Crystal record: Ge3S2Se4 (P-3m1)

This crystal was derived from Sn3S2Se4 (P-3m1; itself made from SnSe2 by substitution) by replacing Sn by Ge.

How was it computed?
We optimised the atoms and lattice with plane-wave r2SCAN+D3(BJ) in our DFT code, keeping the symmetry. We then ran the hybrid HSE06+D3(BJ) (VASP) and TM (VASP) on the result. For comparison we relaxed it with rVV10 (our DFT code).

Computing times, on virtual CPUs of a shared AMD EPYC server
Method | k-points | One run
r2SCAN+D3(BJ) (our DFT code) | 10×10×2 | 52 s on 1 CPU
rVV10 (our DFT code) | 10×10×2 | 39 s on 1 CPU
TM (VASP) | 10×10×2 | not given
r2SCAN (our DFT code) | 10×10×2 | 33 s on 1 CPU
HSE06+D3(BJ) (VASP) | 10×10×2 | not given
One run is the wall time to compute the 9-atom cell from scratch, at fixed geometry with those k-points, plus any analysis of its bands, orbitals and charges, which differs between methods. HSE06+D3(BJ) (VASP) takes its exact exchange from every second k-point along each axis.

The formation energy's elemental references include the S8 molecule. TM is Tao and Mo's meta-GGA, which comes from an expansion of the density matrix. TM typically makes a semiconductor's gap 1.0 eV too narrow. The density of states is a broadened average over interpolated bands, and can be 20% or more from the value at the Fermi level itself.

Where are the atoms?
The crystal is trigonal (P-3m1). Its primitive cell in extended XYZ format, in Å:
9
Lattice="1.7667 -3.0601 0 1.7667 3.0601 0 0 0 18.1629" pbc="T T T"
S 1.767 -1.02 1.5
S 1.767 1.02 16.663
Se 1.767 -1.02 7.577
Se 1.767 1.02 4.351
Se 1.767 -1.02 13.812
Se 1.767 1.02 10.586
Ge 0 0 15.309
Ge 0 0 2.854
Ge 0 0 9.081

What does the calculation predict?
Property | r2SCAN+D3(BJ) | HSE06+D3(BJ) | rVV10 | TM
Band gap (eV) | 0.07 | 0.43 | 0.00 | 0.00
Formation energy (eV/atom) | −0.216 | n/a | −0.134 | n/a
Volume per atom (Å³) | 21.82 | n/a | 22.61 | n/a
Density of states at E_F (states/eV per atom) | n/a | n/a | 0.29 | 0.11
Highest phonon at Γ (cm⁻¹) | 371 | n/a | 329 | n/a

What is known of its stability?
At 0 K, r2SCAN+D3(BJ) finds no imaginary vibration at the zone centre.